Relaxed structures: WO3

In WO3, every O atom was replaced by S or Se. Each began in the structure of WO3, and the atoms and the lattice relaxed within its symmetry.

WS3 (Cmcm), unstable to distortion according to a learned potential, relaxed in r2SCAN (VASP):
{"group": "Cmcm", "cell": {"a": 8.29, "b": 9.607, "c": 7.568}, "sites": [["S", "4a", 0, 0, 0], ["S", "8g", 0.2076, 0.2587, 0.25], ["W", "4c", 0, 0.1297, 0.25]]}

WS3 (Cmcm), unstable to distortion according to a learned potential, relaxed in PBE (VASP):
{"group": "Cmcm", "cell": {"a": 8.955, "b": 10.184, "c": 7.622}, "sites": [["S", "4a", 0, 0, 0], ["S", "8g", 0.1929, 0.2451, 0.25], ["W", "4c", 0, 0.1221, 0.25]]}
